Relaxed structures: ZnTe

Films of ZnTe with (110) faces were cut to different thicknesses. Each has the bulk's composition, and bare surfaces. The in-plane lattice was held at the bulk's, and all atoms relaxed.

ZnTe (F-43m), relaxed in LDA (GPAW):
{"group": "F-43m", "cell": {"a": 5.973}, "sites": [["Te", "4c", 0.25, 0.25, 0.25], ["Zn", "4a", 0, 0, 0]]}

The (110) surface of ZnTe (F-43m), 6.4 Å film, relaxed in LDA (GPAW):
6
Lattice="5.9732 0 0 0 4.2237 0 0 0 17.247" pbc="T T F"
Te 4.472 0 6.338
Zn 3.234 2.112 6.989
Zn 5.711 0 8.623
Te 1.277 2.112 8.623
Zn 3.234 2.112 10.258
Te 4.472 0 10.909

The (110) surface of ZnTe (F-43m), 8.5 Å film, relaxed in LDA (GPAW):
8
Lattice="5.9732 0 0 0 4.2237 0 0 0 19.3705" pbc="T T F"
Te 4.476 0 6.3
Zn 3.293 2.112 7.063
Zn 5.813 0 8.5
Te 1.351 2.112 8.696
Te 4.337 0 10.674
Zn 2.826 2.112 10.871
Zn 0.307 0 12.308
Te 1.49 2.112 13.071

The (110) surface of ZnTe (F-43m), 10.6 Å film, relaxed in LDA (GPAW):
10
Lattice="5.9732 0 0 0 4.2237 0 0 0 21.4939" pbc="T T F"
Te 4.521 0 6.332
Zn 3.319 2.112 7.042
Zn 5.827 0 8.56
Te 1.362 2.112 8.65
Te 4.392 0 10.747
Zn 2.88 2.112 10.747
Te 1.362 2.112 12.844
Zn 5.827 0 12.934
Zn 3.319 2.112 14.452
Te 4.521 0 15.162

The (110) surface of ZnTe (F-43m), 12.7 Å film, relaxed in LDA (GPAW):
12
Lattice="5.9732 0 0 0 4.2237 0 0 0 23.6174" pbc="T T F"
Te 4.526 0 6.321
Zn 3.335 2.112 7.059
Zn 5.853 0 8.532
Te 1.385 2.112 8.682
Te 4.402 0 10.707
Zn 2.899 2.112 10.799
Zn 5.885 0 12.819
Te 1.416 2.112 12.91
Te 4.371 0 14.936
Zn 2.866 2.112 15.086
Zn 0.348 0 16.558
Te 1.54 2.112 17.297
